Relaxed structures from a DFT study of interstitial C in Te (P3121)

They can include metastable forms and reference structures, such as a clean host or a free molecule. Learned potentials proposed many of the starting structures, and made any amorphous part.

A periodic cell (CTe54, charge +2), relaxed in r2SCAN+rVV10:
55
Lattice="-13.4167 0 0 -6.7084 -11.6192 0 -6.7084 3.8731 11.8911" pbc="T T T"
Te -9.529 -8.807 0.01
Te -7.335 -5.01 0.008
Te -5.095 -1.183 0.045
C -15.117 -9.258 1.278
Te -16.673 -7.997 1.862
Te -12.338 -0.017 1.933
Te -8.097 0.431 1.933
Te -7.724 -7.754 2.024
Te -5.499 -3.983 2.003
Te -14.436 -3.857 1.969
Te -9.977 -3.753 1.977
Te -3.246 -0.04 1.982
Te -11.936 -7.5 2.097
Te -13.945 -6.67 3.856
Te -16.24 -2.867 3.922
Te -7.202 -2.937 3.946
Te -11.815 -2.773 3.9
Te -14.081 1.006 3.933
Te -5.002 1.021 3.916
Te -9.462 -6.719 4.004
Te -9.873 1.132 4.129
Te -18.7 -6.683 4.272
Te -13.994 -8.777 5.895
Te -16.29 -4.965 5.949
Te -11.851 -4.932 5.893
Te -18.456 -1.058 5.935
Te -14.088 -1.111 5.937
Te -9.661 -1.118 5.901
Te -22.986 -8.877 5.975
Te -18.649 -8.892 6.038
Te -20.705 -5.075 5.99
Te -16.642 -7.852 7.945
Te -12.242 -7.734 7.883
Te -14.475 -3.879 7.908
Te -10.047 -3.87 7.851
Te -16.667 0.027 7.922
Te -12.274 -0.042 7.937
Te -7.776 -0.033 7.931
Te -21.164 -7.762 7.967
Te -18.88 -3.813 7.977
Te -20.768 -2.563 9.716
Te -14.097 -6.76 9.814
Te -18.536 1.076 9.822
Te -18.404 -6.907 9.901
Te -22.999 -6.675 9.942
Te -11.796 -2.893 9.887
Te -16.239 -2.842 9.864
Te -14.018 0.998 9.906
Te -9.605 0.981 9.923
Te -11.92 -5.053 11.766
Te -7.384 2.734 11.835
Te -16.485 2.795 11.775
Te -20.325 -4.758 11.887
Te -22.948 -1.127 11.868
Te -18.459 -0.963 11.887

A periodic cell (CTe54, charge +4), relaxed in r2SCAN+rVV10:
55
Lattice="-13.4167 0 0 -6.7084 -11.6192 0 -6.7084 3.8731 11.8911" pbc="T T T"
Te -9.563 -1.03 0.068
Te -16.569 -7.728 1.941
Te -9.891 -3.974 1.945
Te -14.46 -3.854 1.935
Te -3.335 0.037 1.918
Te -7.758 -8.029 1.958
Te -12.211 -7.754 1.962
Te -5.453 -3.83 1.953
Te -7.691 0.02 1.97
Te -12.609 0.335 1.961
C -20.723 -9.939 2.747
Te -18.393 -6.688 3.857
Te -14 -6.729 3.912
Te -11.639 -2.888 3.864
Te -16.214 -2.84 3.917
Te -7.248 -2.773 3.904
Te -9.442 1.043 3.935
Te -5.05 1.081 3.911
Te -9.673 -6.577 4.08
Te -14.032 1.342 4.779
Te -16.323 -5.006 5.837
Te -11.613 -4.984 5.834
Te -14.003 -8.851 5.917
Te -20.655 -4.896 5.91
Te -9.47 -1.076 5.921
Te -5.093 -1.081 5.91
Te -18.367 -8.71 5.956
Te -9.687 -8.69 6.116
Te -14.048 -1.485 6.242
Te -12.157 -7.729 7.849
Te -14.497 -3.881 7.877
Te -9.781 -3.861 7.92
Te -18.897 -3.842 7.887
Te -16.757 -0.033 7.936
Te -7.697 0.004 7.893
Te -21.145 -7.688 8.005
Te -16.563 -7.65 8.032
Te -12.216 -0.039 7.996
Te -18.497 -6.656 9.839
Te -11.652 -2.844 9.8
Te -9.498 1.044 9.845
Te -14.025 -6.686 9.926
Te -20.693 -2.822 9.861
Te -16.293 -2.803 9.926
Te -18.466 1.046 9.868
Te -13.989 1.076 9.894
Te -22.961 -6.66 9.991
Te -16.381 -5.1 11.723
Te -25.1 -4.952 11.796
Te -22.926 -1.106 11.849
Te -7.415 2.811 11.805
Te -20.704 -4.961 11.887
Te -18.457 -1.131 11.852
Te -13.918 -1.033 11.878
Te -11.792 2.772 11.866

A periodic cell (CTe54), relaxed in r2SCAN+rVV10:
55
Lattice="-13.4167 0 0 -6.7084 -11.6192 0 -6.7084 3.8731 11.8911" pbc="T T T"
Te -11.826 -5.061 0.012
Te -2.87 -4.842 0.009
Te -14.498 -8.88 0.17
C -16.446 -8.693 1.006
Te -7.756 -7.785 1.941
Te -3.303 -0.011 1.937
Te -9.992 -3.939 1.981
Te -5.558 -3.855 1.953
Te -14.439 -3.743 1.967
Te -7.774 -0.208 1.954
Te -12.239 -0.111 1.961
Te -12.164 -7.715 2.183
Te -16.39 -7.027 2.273
Te -9.517 0.953 3.828
Te -9.481 -6.738 3.917
Te -7.328 -2.857 3.906
Te -16.233 -2.771 3.915
Te -13.974 0.992 3.91
Te -5.067 0.959 3.917
Te -18.647 -6.602 3.971
Te -11.729 -2.91 3.951
Te -13.667 -6.645 4.183
Te -23 -8.936 5.93
Te -18.443 -8.74 5.915
Te -7.363 -5.049 5.899
Te -16.3 -4.873 5.947
Te -18.517 -1.158 5.938
Te -14 -1.066 5.937
Te -9.556 -1.083 5.909
Te -14.003 -8.846 6.035
Te -11.664 -5.015 6.008
Te -21.17 -7.854 7.854
Te -16.732 -7.61 7.889
Te -14.457 -3.845 7.917
Te -16.702 -0.032 7.904
Te -12.161 0.021 7.902
Te -7.741 0.008 7.905
Te -12.188 -7.763 8.028
Te -19.004 -3.867 7.978
Te -9.868 -3.845 7.992
Te -22.99 -6.851 9.822
Te -13.964 1.011 9.825
Te -9.54 1.09 9.783
Te -18.551 -6.673 9.864
Te -14.053 -6.696 9.884
Te -11.686 -2.955 9.93
Te -20.753 -2.809 9.899
Te -16.219 -2.833 9.866
Te -18.486 0.939 9.879
Te -11.786 2.776 11.831
Te -7.389 2.771 11.844
Te -24.91 -5.2 11.861
Te -16.299 -4.963 11.869
Te -14.028 -1.104 11.855
Te -16.31 2.6 11.879

A periodic cell (CTe54, charge -2), relaxed in r2SCAN+rVV10:
55
Lattice="-13.4167 0 0 -6.7084 -11.6192 0 -6.7084 3.8731 11.8911" pbc="T T T"
Te -9.538 -8.73 0.036
Te -5.025 -1.039 0
Te -13.988 -8.737 0.064
Te -11.774 -4.95 0.058
Te -18.842 -9.161 0.606
Te -12.199 -0.766 1.661
Te -7.76 -7.429 2.011
Te -14.62 -4.017 1.957
Te -5.531 -3.808 1.962
Te -7.553 0.077 1.995
Te -3.192 0.082 2.043
C -19.454 -10.471 2.122
Te -12.175 -7.654 2.068
Te -16.707 -7.637 2.078
Te -10.041 -3.87 2.084
Te -20.749 -10.048 3.709
Te -16.263 -2.853 3.943
Te -7.265 -2.758 3.948
Te -9.436 1.005 3.876
Te -18.496 -6.561 3.972
Te -13.948 -6.631 4.002
Te -9.617 -6.503 4.022
Te -11.914 -2.844 4.019
Te -4.965 1.082 3.995
Te -13.994 -0.722 5.706
Te -18.536 -8.735 5.928
Te -9.542 -1.155 5.929
Te -14.016 -8.867 5.999
Te -9.569 -8.684 5.993
Te -11.873 -4.995 6.049
Te -16.229 -4.877 6.006
Te -7.338 -4.857 5.965
Te -18.43 -1.053 6.005
Te -12.244 0.066 7.779
Te -16.685 -7.7 7.946
Te -21.126 -7.581 7.905
Te -7.831 -0.054 7.919
Te -16.555 0.042 7.948
Te -12.255 -7.835 8.003
Te -18.888 -3.79 7.967
Te -14.363 -3.789 7.971
Te -10.066 -3.83 8.027
Te -9.754 0.868 9.81
Te -13.952 1.192 9.788
Te -22.877 -6.588 9.903
Te -18.41 -6.645 9.911
Te -20.69 -2.784 9.918
Te -16.198 -2.8 9.889
Te -18.398 0.99 9.89
Te -14.046 -6.971 9.998
Te -11.882 -2.914 9.992
Te -9.82 -1.336 11.811
Te -7.604 2.352 11.768
Te -15.86 2.857 11.781
Te -14.066 -0.973 11.867

A periodic cell (CTe54, charge -1, atomic moments summing to 0.6 μB), relaxed in r2SCAN+rVV10:
55
Lattice="-13.4167 0 0 -6.7084 -11.6192 0 -6.7084 3.8731 11.8911" pbc="T T T"
Te -2.86 -4.867 0
Te -18.208 -9.131 0.086
Te -14.546 -8.924 0.2
C -16.463 -8.774 1.157
Te -7.74 -7.757 1.946
Te -5.56 -3.836 1.946
Te -7.812 -0.231 1.946
Te -3.308 0.007 1.929
Te -10.035 -3.947 1.953
Te -14.407 -3.735 1.953
Te -12.192 -0.132 1.988
Te -12.214 -7.707 2.142
Te -16.369 -7.015 2.304
Te -9.561 0.945 3.779
Te -9.502 -6.698 3.893
Te -16.194 -2.772 3.906
Te -7.343 -2.824 3.891
Te -13.945 1.004 3.907
Te -5.068 0.989 3.903
Te -18.63 -6.559 3.982
Te -11.721 -2.924 3.956
Te -13.643 -6.629 4.206
Te -22.997 -8.918 5.912
Te -18.434 -8.725 5.915
Te -7.376 -5.035 5.871
Te -16.236 -4.868 5.948
Te -18.523 -1.153 5.922
Te -9.627 -1.209 5.925
Te -13.978 -1.065 5.945
Te -11.696 -5.129 6.037
Te -14.063 -8.956 6.09
Te -21.2 -7.803 7.847
Te -16.718 -7.607 7.894
Te -18.963 -3.826 7.935
Te -14.396 -3.827 7.931
Te -16.714 -0.008 7.892
Te -12.145 0.038 7.899
Te -7.762 0.036 7.871
Te -12.191 -7.782 8.02
Te -9.854 -3.811 7.995
Te -23.017 -6.787 9.813
Te -18.549 -6.621 9.845
Te -20.696 -2.756 9.84
Te -13.964 1.03 9.816
Te -9.541 1.088 9.785
Te -14.028 -6.694 9.892
Te -16.189 -2.812 9.861
Te -18.492 0.981 9.851
Te -11.645 -2.984 9.963
Te -11.788 2.792 11.822
Te -16.277 -4.955 11.864
Te -18.601 -1.259 11.863
Te -14.023 -1.106 11.851
Te -16.356 2.546 11.881
Te -7.374 2.765 11.858

A periodic cell (CTe54, charge +1, atomic moments summing to 0.6 μB), relaxed in r2SCAN+rVV10:
55
Lattice="-13.4167 0 0 -6.7084 -11.6192 0 -6.7084 3.8731 11.8911" pbc="T T T"
Te -9.49 -8.79 0.034
Te -7.36 -5.001 0.039
Te -11.762 -4.846 0
Te -5.074 -1.17 0.043
C -15.039 -9.318 1.216
Te -16.578 -8.052 1.862
Te -8.063 0.373 1.908
Te -5.537 -3.969 2.043
Te -14.47 -3.877 1.976
Te -9.983 -3.76 1.99
Te -12.328 -0.024 1.952
Te -3.234 -0.036 1.989
Te -7.645 -7.73 2.055
Te -11.902 -7.524 2.091
Te -13.924 -6.683 3.85
Te -16.265 -2.886 3.935
Te -11.823 -2.789 3.919
Te -14.07 1.008 3.942
Te -5.01 1.017 3.91
Te -9.437 -6.701 4.007
Te -7.27 -2.904 3.982
Te -18.568 -6.671 4.071
Te -9.862 1.146 4.092
Te -13.995 -8.78 5.891
Te -16.34 -5.005 5.917
Te -11.839 -4.933 5.921
Te -18.475 -1.051 5.937
Te -9.687 -1.104 5.912
Te -22.979 -8.851 5.981
Te -18.596 -8.828 5.953
Te -20.8 -4.987 6.024
Te -14.09 -1.109 5.96
Te -16.647 -7.851 7.908
Te -12.255 -7.735 7.897
Te -14.505 -3.897 7.913
Te -10.059 -3.859 7.904
Te -16.678 0.022 7.925
Te -12.282 -0.042 7.944
Te -7.807 -0.034 7.935
Te -21.176 -7.746 7.967
Te -18.963 -3.802 7.952
Te -20.794 -2.553 9.738
Te -14.096 -6.753 9.83
Te -18.553 1.061 9.826
Te -18.385 -6.906 9.889
Te -23.001 -6.701 9.927
Te -16.231 -2.855 9.878
Te -11.829 -2.882 9.893
Te -14.026 0.984 9.919
Te -9.629 0.99 9.931
Te -11.902 -5.027 11.822
Te -20.253 -4.792 11.838
Te -16.487 2.771 11.766
Te -7.386 2.753 11.846
Te -23.003 -1.119 11.888

A periodic cell (CTe54, charge +3, atomic moments summing to 0.6 μB), relaxed in r2SCAN+rVV10:
55
Lattice="-13.4167 0 0 -6.7084 -11.6192 0 -6.7084 3.8731 11.8911" pbc="T T T"
Te -9.579 -1.048 0.06
Te -16.598 -7.723 1.935
Te -9.902 -3.965 1.948
Te -14.449 -3.852 1.932
Te -3.34 0.029 1.92
Te -12.607 0.326 1.913
Te -7.782 -8.035 2.007
Te -12.22 -7.755 1.968
Te -5.457 -3.832 1.958
Te -7.718 0.01 1.975
C -20.708 -9.967 2.76
Te -18.372 -6.671 3.866
Te -13.988 -6.715 3.915
Te -11.643 -2.888 3.873
Te -16.197 -2.841 3.916
Te -7.256 -2.8 3.915
Te -9.449 1.049 3.932
Te -5.067 1.06 3.908
Te -9.651 -6.662 4.065
Te -13.965 1.348 4.791
Te -13.996 -8.832 5.926
Te -16.284 -4.978 5.878
Te -11.652 -4.968 5.863
Te -20.67 -4.915 5.918
Te -9.479 -1.068 5.926
Te -5.091 -1.087 5.919
Te -18.3 -8.653 5.985
Te -9.767 -8.735 6.07
Te -14.033 -1.415 6.154
Te -12.152 -7.724 7.87
Te -14.47 -3.878 7.896
Te -9.826 -3.866 7.914
Te -18.907 -3.847 7.893
Te -16.751 -0.024 7.928
Te -7.713 0.004 7.899
Te -21.199 -7.721 7.987
Te -16.518 -7.64 8.032
Te -12.227 -0.03 7.971
Te -18.473 -6.664 9.838
Te -11.663 -2.826 9.814
Te -9.513 1.034 9.839
Te -13.965 -6.647 9.869
Te -20.692 -2.831 9.867
Te -16.263 -2.844 9.927
Te -18.459 1.04 9.881
Te -13.998 1.068 9.883
Te -22.945 -6.692 9.967
Te -16.403 -5.098 11.746
Te -25.136 -4.921 11.814
Te -7.397 2.854 11.782
Te -20.71 -4.964 11.882
Te -22.931 -1.094 11.859
Te -18.456 -1.122 11.865
Te -13.914 -1.039 11.879
Te -11.791 2.776 11.865

A periodic cell (CTe54, charge +3, atomic moments summing to 0.6 μB), relaxed in r2SCAN+rVV10:
55
Lattice="-13.4167 0 0 -6.7084 -11.6192 0 -6.7084 3.8731 11.8911" pbc="T T T"
Te -9.594 -8.759 0.015
Te -11.733 -4.888 0.024
Te -9.483 -1.109 0.016
Te -13.988 -1.127 0.063
Te -12.022 -7.907 1.743
Te -7.514 -0.075 1.77
Te -17.065 -7.447 1.946
Te -7.842 -7.675 2.044
Te -14.435 -3.784 2.019
Te -9.949 -3.832 2.017
Te -5.553 -3.848 1.99
Te -12.257 0.048 1.99
Te -3.262 -0.042 1.96
C -15.685 -8.417 3.154
Te -16.06 -10.382 3.785
Te -14.202 -7.179 3.88
Te -16.245 -2.724 3.929
Te -7.296 -2.709 3.908
Te -4.999 1 3.923
Te -14.07 1.058 3.936
Te -9.628 -6.66 3.963
Te -11.716 -2.741 3.971
Te -18.814 -6.462 4.192
Te -18.633 -8.756 5.912
Te -16.231 -4.837 5.94
Te -14.029 -1.065 5.948
Te -9.588 -8.827 5.969
Te -11.789 -4.844 5.975
Te -7.351 -4.839 5.968
Te -18.471 -1.085 5.969
Te -13.892 -9.081 6.111
Te -9.522 -1.113 6.109
Te -12.065 -7.763 7.91
Te -21.168 -7.739 7.911
Te -16.803 -7.726 7.868
Te -18.865 -3.848 7.917
Te -14.483 -3.813 7.932
Te -16.647 -0.006 7.937
Te -12.228 0.007 7.909
Te -10 -3.874 7.98
Te -7.711 -0.028 7.956
Te -18.517 -6.655 9.847
Te -22.972 -6.732 9.87
Te -13.961 -6.712 9.897
Te -11.847 -2.883 9.947
Te -20.668 -2.814 9.87
Te -16.29 -2.72 9.866
Te -18.412 1.058 9.907
Te -14.015 1.072 9.859
Te -9.527 1.147 9.874
Te -12.088 -5.156 11.702
Te -20.683 -4.942 11.837
Te -14.057 -1.042 11.888
Te -9.477 -0.899 11.875
Te -11.822 2.757 11.881

A periodic cell (CTe54, charge +2), relaxed in r2SCAN+rVV10:
55
Lattice="-13.4167 0 0 -6.7084 -11.6192 0 -6.7084 3.8731 11.8911" pbc="T T T"
Te -9.585 -8.875 0.038
Te -9.612 -0.627 0.002
Te -11.725 -5.113 0.077
Te -7.337 -5.089 0.096
Te -14.529 -3.912 1.945
Te -9.929 -3.932 1.906
Te -5.54 -3.894 1.942
Te -3.296 -0.078 1.94
Te -12.217 -7.765 2.01
Te -7.782 -7.829 2.024
Te -16.688 -7.75 1.972
Te -12.458 -0.021 1.968
Te -7.5 0.085 2.102
Te -18.461 -6.714 3.934
Te -14.018 -6.697 3.945
Te -16.287 -2.881 3.908
Te -11.745 -2.867 3.905
Te -14.133 1.036 3.93
Te -5.1 1.021 3.915
Te -9.488 1.112 3.875
Te -9.534 -6.684 3.958
Te -7.268 -2.803 3.981
Te -18.499 -8.838 5.909
Te -11.827 -4.987 5.91
Te -14.036 -1.24 5.855
Te -9.662 -1.104 5.913
Te -14.063 -8.805 5.974
Te -9.554 -8.742 5.97
Te -16.3 -5.011 5.953
Te -20.71 -4.932 5.952
Te -18.511 -1.149 5.962
Te -12.098 -0.181 7.567
Te -16.479 -0.194 7.714
Te -9.982 -3.819 7.841
Te -16.735 -7.75 7.923
Te -18.91 -3.85 7.926
Te -14.491 -3.938 7.918
Te -7.867 0.043 7.919
Te -21.181 -7.676 7.963
Te -12.292 -7.681 7.954
Te -22.893 -6.349 9.742
Te -11.765 -2.813 9.816
Te -9.642 1.017 9.846
Te -18.487 -6.667 9.865
Te -14.082 -6.647 9.87
Te -16.242 -2.907 9.909
Te -20.663 -2.766 9.863
Te -17.929 0.99 9.934
Te -14.221 0.945 10.004
C -16.097 1.626 10.622
Te -7.422 2.784 11.841
Te -20.702 -4.883 11.876
Te -11.794 -4.882 11.859
Te -9.613 -1.111 11.88
Te -11.841 2.813 11.886

A periodic cell (CTe54, charge +1, atomic moments summing to 0.6 μB), relaxed in r2SCAN+rVV10:
55
Lattice="-13.4167 0 0 -6.7084 -11.6192 0 -6.7084 3.8731 11.8911" pbc="T T T"
Te -18.498 -8.846 0.005
Te -14.001 -8.777 0.027
Te -13.988 -1.094 0.047
Te -9.511 -1.056 -0.001
Te -5.083 -1.023 0.05
Te -11.669 -4.98 0.069
Te -7.386 -4.843 0.1
Te -14.649 -3.922 1.947
Te -9.738 -3.945 1.909
Te -12.227 -7.76 2.029
Te -16.693 -7.666 1.971
Te -7.727 -7.69 1.961
Te -12.182 0.032 2.041
Te -3.287 0.048 2.032
Te -7.738 0.064 2.016
Te -5.487 -3.764 2.065
Te -18.466 -6.653 3.916
Te -11.999 -3.357 3.934
Te -13.919 1.235 3.852
Te -9.521 1.161 3.901
Te -14.002 -6.841 4.023
Te -9.471 -6.733 3.963
Te -16.282 -2.852 3.971
Te -7.287 -2.782 4.002
Te -5.034 1.059 3.996
C -11.768 -1.688 5.134
Te -9.883 -1.089 5.796
Te -18.479 -8.745 5.94
Te -13.56 -0.98 5.882
Te -22.91 -8.829 5.979
Te -16.324 -5.011 5.968
Te -20.724 -4.929 5.985
Te -18.503 -1.05 6.024
Te -14.072 -9.022 6.071
Te -11.855 -5.374 6.107
Te -10.088 -3.959 7.889
Te -14.505 -3.948 7.905
Te -12.23 -7.891 8.036
Te -21.124 -7.717 7.951
Te -16.702 -7.697 7.96
Te -18.935 -3.825 7.96
Te -16.648 -0.023 7.965
Te -7.712 0.04 8.065
Te -12.046 0.181 8.123
Te -22.907 -6.683 9.893
Te -13.996 -6.744 9.937
Te -18.464 -6.638 9.908
Te -16.226 -2.852 9.879
Te -11.816 -2.92 9.871
Te -20.684 -2.754 9.894
Te -18.361 1.033 9.949
Te -9.503 1.117 9.919
Te -13.984 1.192 9.941
Te -16.271 -4.955 11.885
Te -9.689 -1.092 11.867

A periodic cell (CTe54, charge +1, atomic moments summing to 0.5 μB), relaxed in r2SCAN+rVV10:
55
Lattice="-13.4167 0 0 -6.7084 -11.6192 0 -6.7084 3.8731 11.8911" pbc="T T T"
Te -9.538 -8.968 0.032
Te -7.482 -5.205 0.05
Te -11.821 -4.943 0.027
Te -9.608 -1.076 0.005
Te -5.091 -1.288 0.522
Te -12.229 -7.758 1.933
Te -16.71 -7.694 1.915
Te -14.544 -3.744 1.908
Te -7.755 -7.816 2.011
Te -10.029 -3.882 2.012
Te -12.182 0.05 1.99
Te -7.851 0.055 1.979
Te -5.676 -4.263 2.1
Te -3.079 0.128 2.121
Te -18.545 -6.767 3.894
Te -13.97 -6.651 3.873
Te -9.53 -6.741 3.949
Te -11.793 -2.81 3.941
Te -9.574 1.098 3.916
Te -5.028 1.138 3.941
Te -7.341 -2.99 4.013
Te -16.258 -2.756 3.971
Te -13.956 1.094 3.959
Te -13.934 -8.791 5.822
Te -18.522 -8.952 5.898
Te -16.277 -4.936 5.895
Te -11.79 -4.936 5.938
Te -9.477 -1.071 5.898
Te -22.956 -8.841 5.975
Te -20.779 -5.037 6.031
Te -14.083 -1.12 5.997
Te -18.502 -0.998 6.007
Te -16.473 -7.779 7.576
Te -7.471 -0.116 7.58
Te -12.17 -7.727 7.905
Te -14.487 -3.884 7.906
Te -10.024 -3.853 7.926
Te -21.196 -7.771 7.959
Te -18.934 -3.916 7.979
Te -12.336 -0.022 7.966
Te -16.602 0.038 8.054
Te -18.176 -7.018 9.701
Te -13.957 -6.659 9.825
Te -9.517 1.453 9.754
Te -22.995 -6.703 9.861
Te -16.249 -2.938 9.896
Te -20.692 -2.825 9.871
Te -11.801 -2.818 9.868
Te -18.458 1.042 9.917
Te -14.086 0.918 9.969
C -10.971 2.795 10.564
Te -9.629 -0.662 11.787
Te -20.747 -4.935 11.854
Te -11.788 -4.932 11.871
Te -7.282 2.889 11.874

A periodic cell (CTe54), relaxed in r2SCAN+rVV10:
55
Lattice="-13.4167 0 0 -6.7084 -11.6192 0 -6.7084 3.8731 11.8911" pbc="T T T"
Te -5.056 -8.746 0.001
Te -16.131 -4.938 0.041
Te -5.082 -1.128 0.001
Te -9.531 -1.017 0.038
Te -11.863 -4.811 0.09
Te -12.193 -7.67 1.938
Te -7.765 -7.683 1.95
Te -14.234 -3.914 1.939
Te -5.755 -3.922 1.898
Te -16.713 -7.742 2.004
Te -3.267 -0.02 1.995
Te -12.208 0.065 2.004
Te -7.743 0.067 2.03
Te -9.963 -3.751 2.055
Te -4.988 1.177 3.829
Te -13.941 -6.724 3.936
Te -9.526 -6.685 3.899
Te -16.546 -3.388 3.871
Te -7.392 -2.86 3.928
Te -14.009 1.076 3.916
Te -18.504 -6.893 4.008
Te -11.776 -2.752 3.973
Te -9.505 1.071 3.99
C -16.301 -1.784 5.132
Te -14.474 -1.159 5.815
Te -18.096 -1.024 5.814
Te -9.556 -8.783 5.939
Te -7.405 -4.999 5.933
Te -13.952 -8.827 5.963
Te -16.401 -5.427 6.036
Te -11.795 -4.891 5.963
Te -9.557 -1.026 6.016
Te -18.565 -9.145 6.093
Te -21.176 -7.707 7.934
Te -12.186 -7.698 7.942
Te -18.997 -3.957 7.885
Te -14.613 -3.992 7.855
Te -10 -3.806 7.941
Te -16.701 -7.917 8.01
Te -12.074 0.004 7.987
Te -7.624 0.012 7.972
Te -16.509 0.159 8.124
Te -16.322 -2.946 9.836
Te -13.99 1.037 9.807
Te -18.468 -6.785 9.911
Te -13.961 -6.668 9.886
Te -22.923 -6.643 9.896
Te -20.691 -2.839 9.855
Te -11.741 -2.704 9.857
Te -9.288 1.069 9.947
Te -18.411 1.197 9.961
Te -14.199 -1.107 11.818
Te -16.274 -4.977 11.87
Te -20.729 -4.937 11.863
Te -20.697 2.813 11.886

A periodic cell (CTe54, charge -1, atomic moments summing to 0.6 μB), relaxed in r2SCAN+rVV10:
55
Lattice="-13.4167 0 0 -6.7084 -11.6192 0 -6.7084 3.8731 11.8911" pbc="T T T"
Te -9.505 -8.838 0.047
Te -5.091 -8.789 0.002
Te -2.917 -4.947 0
Te -13.98 -1.084 0.006
Te -5.035 -0.94 0.073
Te -9.534 -1.593 0.288
Te -5.564 -3.901 1.851
C -8.2 -1.258 1.857
Te -12.313 -7.697 1.955
Te -7.724 -7.729 2.025
Te -16.789 -7.636 2.013
Te -10.105 -4.176 2.001
Te -14.512 -3.886 1.969
Te -12.165 -0.011 1.999
Te -3.107 0.029 2.069
Te -7.568 0.652 2.326
Te -7.609 -2.648 3.429
Te -14.028 -6.661 3.941
Te -11.791 -2.912 3.942
Te -16.244 -2.849 3.945
Te -9.502 -6.761 3.998
Te -18.579 -6.564 3.983
Te -13.924 1.065 3.961
Te -16.437 -10.279 4.056
Te -4.631 1.119 4.126
Te -7.411 -4.947 5.891
Te -9.559 -0.882 5.918
Te -18.583 -8.721 5.985
Te -14 -8.745 5.971
Te -11.779 -4.963 5.973
Te -16.27 -4.943 5.967
Te -18.508 -1.139 5.992
Te -13.979 -1.092 5.957
Te -22.835 -8.941 6.077
Te -19.029 -3.834 7.841
Te -14.427 -3.863 7.936
Te -9.897 -3.909 7.889
Te -12.195 0.008 7.914
Te -7.81 0.093 7.934
Te -16.679 -7.683 7.976
Te -12.158 -7.737 7.96
Te -16.739 -0.098 7.985
Te -21.123 -7.753 8.095
Te -11.714 -2.85 9.831
Te -20.831 -2.83 9.803
Te -13.938 -6.7 9.892
Te -18.382 -6.63 9.948
Te -16.23 -2.873 9.892
Te -18.551 0.945 9.895
Te -14.014 1.018 9.864
Te -9.579 1.118 9.89
Te -22.883 -6.97 10.091
Te -20.875 -4.928 11.846
Te -14.035 -1.168 11.819
Te -18.694 -1.244 11.85

A periodic cell (CTe54, charge -1, atomic moments summing to 0.6 μB), relaxed in r2SCAN+rVV10:
55
Lattice="-13.4167 0 0 -6.7084 -11.6192 0 -6.7084 3.8731 11.8911" pbc="T T T"
Te -18.418 -8.838 -0.001
Te -14.028 -1.058 0.037
Te -9.636 -9.19 0.107
Te -7.46 -5.433 0.107
Te -5.685 -3.978 1.886
Te -10.044 -3.931 1.922
Te -7.749 -7.959 2.036
Te -16.65 -7.698 1.972
Te -12.213 -7.699 1.955
Te -14.483 -3.815 1.965
Te -12.094 -0.003 2.013
Te -3.133 -0.022 2.006
Te -7.527 0.161 2.119
Te -5.007 1.046 3.848
Te -9.499 -6.819 3.945
Te -18.419 -6.683 3.921
Te -13.96 -6.64 3.914
Te -7.391 -2.913 3.89
Te -11.753 -2.808 3.882
Te -16.221 -2.711 3.884
Te -13.773 1.067 3.983
Te -9.42 1.159 3.969
Te -22.963 -8.921 5.928
Te -18.45 -8.844 5.923
Te -7.328 -4.992 5.904
Te -16.224 -4.894 5.918
Te -11.772 -4.929 5.896
Te -5.246 -1.111 5.863
Te -9.541 -0.986 5.942
Te -13.992 -8.783 5.953
Te -13.874 -1.076 5.969
Te -9.96 -3.777 7.848
Te -16.906 -0.034 7.835
Te -11.993 -0.03 7.827
Te -21.135 -7.748 7.933
Te -16.675 -7.693 7.923
Te -12.206 -7.686 7.939
Te -14.464 -3.877 7.921
Te -18.933 -3.793 7.858
Te -7.723 0.112 7.94
Te -22.878 -6.555 9.745
Te -18.461 -6.665 9.841
Te -20.691 -2.8 9.809
Te -11.717 -2.824 9.845
Te -14.352 0.473 9.849
Te -18.58 1.029 9.837
Te -13.964 -6.692 9.912
Te -16.249 -3.024 9.926
Te -9.556 1.102 9.872
C -14.107 2.115 11.037
Te -12.26 2.675 11.735
Te -18.558 -1.11 11.847
Te -15.886 2.871 11.756
Te -20.717 -4.914 11.852
Te -9.568 -1.035 11.875

A periodic cell (CTe54, charge -1, atomic moments summing to 0.6 μB), relaxed in r2SCAN+rVV10:
55
Lattice="-13.4167 0 0 -6.7084 -11.6192 0 -6.7084 3.8731 11.8911" pbc="T T T"
Te -11.775 -4.862 0.024
Te -5.09 -1.168 0.01
Te -13.987 -1.092 0.004
Te -9.523 -1.037 0.038
Te -16.122 -4.935 0.052
Te -12.201 -7.654 1.927
Te -7.754 -7.669 1.943
Te -14.231 -3.898 1.907
Te -5.728 -3.896 1.916
Te -16.708 -7.737 2.004
Te -9.959 -3.762 2.026
Te -3.262 -0.004 2.018
Te -12.212 0.064 2.001
Te -7.738 0.062 2.022
Te -5.004 1.192 3.834
Te -13.957 -6.69 3.921
Te -9.518 -6.68 3.892
Te -16.585 -3.384 3.921
Te -11.796 -2.76 3.948
Te -7.404 -2.845 3.923
Te -14.001 1.085 3.921
Te -18.499 -6.884 4.005
Te -9.499 1.068 3.987
C -16.349 -1.755 5.129
Te -14.502 -1.187 5.819
Te -18.129 -1 5.842
Te -9.545 -8.788 5.936
Te -7.391 -4.983 5.936
Te -13.954 -8.823 5.971
Te -11.806 -4.898 5.95
Te -9.558 -1.038 6.007
Te -18.586 -9.176 6.078
Te -16.41 -5.425 6.071
Te -21.166 -7.699 7.93
Te -12.187 -7.685 7.946
Te -14.631 -3.981 7.856
Te -18.995 -3.933 7.894
Te -10.016 -3.809 7.933
Te -16.704 -7.942 8.007
Te -12.08 -0.011 7.976
Te -7.627 0.011 7.984
Te -16.475 0.167 8.099
Te -13.958 1.044 9.824
Te -18.455 -6.815 9.914
Te -13.954 -6.672 9.896
Te -22.914 -6.643 9.889
Te -16.335 -2.92 9.862
Te -20.702 -2.811 9.857
Te -11.753 -2.708 9.854
Te -18.368 1.163 9.947
Te -9.306 1.079 9.956
Te -14.194 -1.112 11.841
Te -16.28 -4.994 11.877
Te -25.175 -4.884 11.89
Te -20.723 -4.933 11.868
